Relaxed structures: InHCl

Hydrostatic pressure was applied to InHCl. The atoms and the lattice relaxed at each pressure.

InHCl (I4/mmm), relaxed in HSE06 (our DFT code) (doubtful: two programs disagree under PBEsol):
{"group": "I4/mmm", "cell": {"a": 4.448, "c": 18.627}, "sites": [["Cl", "4e", 0, 0, 0.1908], ["H", "4e", 0, 0, 0.02], ["In", "4e", 0, 0, 0.3414]]}

InHCl (I4/mmm), relaxed in PBEsol (our DFT code) (doubtful: two programs disagree under PBEsol):
{"group": "I4/mmm", "cell": {"a": 4.243, "c": 16.749}, "sites": [["Cl", "4e", 0, 0, 0.3124], ["H", "4e", 0, 0, 0.4772], ["In", "4e", 0, 0, 0.1445]]}

InHCl (I4/mmm), relaxed in LDA (GPAW) (doubtful: it relaxed to a cell whose proportions differ from the given one's by over 8%):
{"group": "I4/mmm", "cell": {"a": 4.076, "c": 15.461}, "sites": [["Cl", "4e", 0, 0, 0.3125], ["H", "4e", 0, 0, 0.4748], ["In", "4e", 0, 0, 0.132]]}

InHCl (I4/mmm), relaxed in r2SCAN-L (VASP):
{"group": "I4/mmm", "cell": {"a": 4.284, "c": 16.624}, "sites": [["Cl", "4e", 0, 0, 0.3108], ["H", "4e", 0, 0, 0.4775], ["In", "4e", 0, 0, 0.1411]]}

InHCl (I4/mmm), relaxed in HISS (our DFT code):
{"group": "I4/mmm", "cell": {"a": 4.387, "c": 18.154}, "sites": [["Cl", "4e", 0, 0, 0.3084], ["H", "4e", 0, 0, 0.4796], ["In", "4e", 0, 0, 0.1552]]}

InHCl (I4/mmm), at 2 GPa, relaxed in HSE06 (our DFT code) (doubtful: two programs disagree under PBEsol):
{"group": "I4/mmm", "cell": {"a": 4.161, "c": 15.653}, "sites": [["Cl", "4e", 0, 0, 0.1877], ["H", "4e", 0, 0, 0.0239], ["In", "4e", 0, 0, 0.3687]]}

InHCl (I4/mmm), at 2 GPa, relaxed in PBEsol (our DFT code) (doubtful: two programs disagree under PBEsol):
{"group": "I4/mmm", "cell": {"a": 4.015, "c": 15.202}, "sites": [["Cl", "4e", 0, 0, 0.1876], ["H", "4e", 0, 0, 0.0253], ["In", "4e", 0, 0, 0.375]]}

InHCl (I4/mmm), at 2 GPa, relaxed in r2SCAN (our DFT code) (doubtful: two programs disagree under PBEsol):
{"group": "I4/mmm", "cell": {"a": 4.096, "c": 15.607}, "sites": [["Cl", "4e", 0, 0, 0.3111], ["H", "4e", 0, 0, 0.4761], ["In", "4e", 0, 0, 0.1294]]}

InHCl (I4/mmm), at 2 GPa, relaxed in LDA (GPAW):
{"group": "I4/mmm", "cell": {"a": 3.926, "c": 14.896}, "sites": [["Cl", "4e", 0, 0, 0.312], ["H", "4e", 0, 0, 0.4738], ["In", "4e", 0, 0, 0.1223]]}

InHCl (I4/mmm), at 2 GPa, relaxed in r2SCAN-L (VASP):
{"group": "I4/mmm", "cell": {"a": 4.087, "c": 15.477}, "sites": [["Cl", "4e", 0, 0, 0.3115], ["H", "4e", 0, 0, 0.4758], ["In", "4e", 0, 0, 0.1273]]}

InHCl (I4/mmm), at 2 GPa, relaxed in HISS (our DFT code):
{"group": "I4/mmm", "cell": {"a": 4.132, "c": 15.527}, "sites": [["Cl", "4e", 0, 0, 0.1884], ["H", "4e", 0, 0, 0.0239], ["In", "4e", 0, 0, 0.3694]]}

InHCl (I4/mmm), at 4 GPa, relaxed in HSE06 (our DFT code) (doubtful: two programs disagree under PBEsol):
{"group": "I4/mmm", "cell": {"a": 4.014, "c": 15.185}, "sites": [["Cl", "4e", 0, 0, 0.3119], ["H", "4e", 0, 0, 0.4753], ["In", "4e", 0, 0, 0.1238]]}

InHCl (I4/mmm), at 4 GPa, relaxed in PBEsol (our DFT code) (doubtful: two programs disagree under PBEsol):
{"group": "I4/mmm", "cell": {"a": 3.894, "c": 14.912}, "sites": [["Cl", "4e", 0, 0, 0.1883], ["H", "4e", 0, 0, 0.0258], ["In", "4e", 0, 0, 0.3807]]}

InHCl (I4/mmm), at 4 GPa, relaxed in r2SCAN (our DFT code) (doubtful: two programs disagree under PBEsol):
{"group": "I4/mmm", "cell": {"a": 3.97, "c": 15.19}, "sites": [["Cl", "4e", 0, 0, 0.1887], ["H", "4e", 0, 0, 0.0246], ["In", "4e", 0, 0, 0.3773]]}

InHCl (I4/mmm), at 4 GPa, relaxed in LDA (GPAW):
{"group": "I4/mmm", "cell": {"a": 3.825, "c": 14.692}, "sites": [["Cl", "4e", 0, 0, 0.1887], ["H", "4e", 0, 0, 0.0266], ["In", "4e", 0, 0, 0.3822]]}

InHCl (I4/mmm), at 4 GPa, relaxed in r2SCAN-L (VASP):
{"group": "I4/mmm", "cell": {"a": 3.97, "c": 15.151}, "sites": [["Cl", "4e", 0, 0, 0.1885], ["H", "4e", 0, 0, 0.0248], ["In", "4e", 0, 0, 0.378]]}

InHCl (I4/mmm), at 4 GPa, relaxed in HISS (our DFT code):
{"group": "I4/mmm", "cell": {"a": 3.999, "c": 15.127}, "sites": [["Cl", "4e", 0, 0, 0.3113], ["H", "4e", 0, 0, 0.4754], ["In", "4e", 0, 0, 0.1241]]}

InHCl (I4/mmm), at 6 GPa, relaxed in HSE06 (our DFT code) (doubtful: two programs disagree under PBEsol):
{"group": "I4/mmm", "cell": {"a": 3.908, "c": 14.974}, "sites": [["Cl", "4e", 0, 0, 0.1886], ["H", "4e", 0, 0, 0.025], ["In", "4e", 0, 0, 0.3804]]}

InHCl (I4/mmm), at 6 GPa, relaxed in PBEsol (our DFT code) (doubtful: two programs disagree under PBEsol):
{"group": "I4/mmm", "cell": {"a": 3.801, "c": 14.774}, "sites": [["Cl", "4e", 0, 0, 0.311], ["H", "4e", 0, 0, 0.4739], ["In", "4e", 0, 0, 0.1158]]}

InHCl (I4/mmm), at 6 GPa, relaxed in r2SCAN (our DFT code) (doubtful: two programs disagree under PBEsol):
{"group": "I4/mmm", "cell": {"a": 3.875, "c": 14.986}, "sites": [["Cl", "4e", 0, 0, 0.3111], ["H", "4e", 0, 0, 0.4751], ["In", "4e", 0, 0, 0.1187]]}

InHCl (I4/mmm), at 6 GPa, relaxed in LDA (GPAW):
{"group": "I4/mmm", "cell": {"a": 3.743, "c": 14.586}, "sites": [["Cl", "4e", 0, 0, 0.3107], ["H", "4e", 0, 0, 0.4732], ["In", "4e", 0, 0, 0.1147]]}

InHCl (I4/mmm), at 6 GPa, relaxed in r2SCAN-L (VASP):
{"group": "I4/mmm", "cell": {"a": 3.872, "c": 14.958}, "sites": [["Cl", "4e", 0, 0, 0.1888], ["H", "4e", 0, 0, 0.0251], ["In", "4e", 0, 0, 0.382]]}

InHCl (I4/mmm), at 6 GPa, relaxed in HISS (our DFT code):
{"group": "I4/mmm", "cell": {"a": 3.901, "c": 14.931}, "sites": [["Cl", "4e", 0, 0, 0.1891], ["H", "4e", 0, 0, 0.0249], ["In", "4e", 0, 0, 0.3798]]}
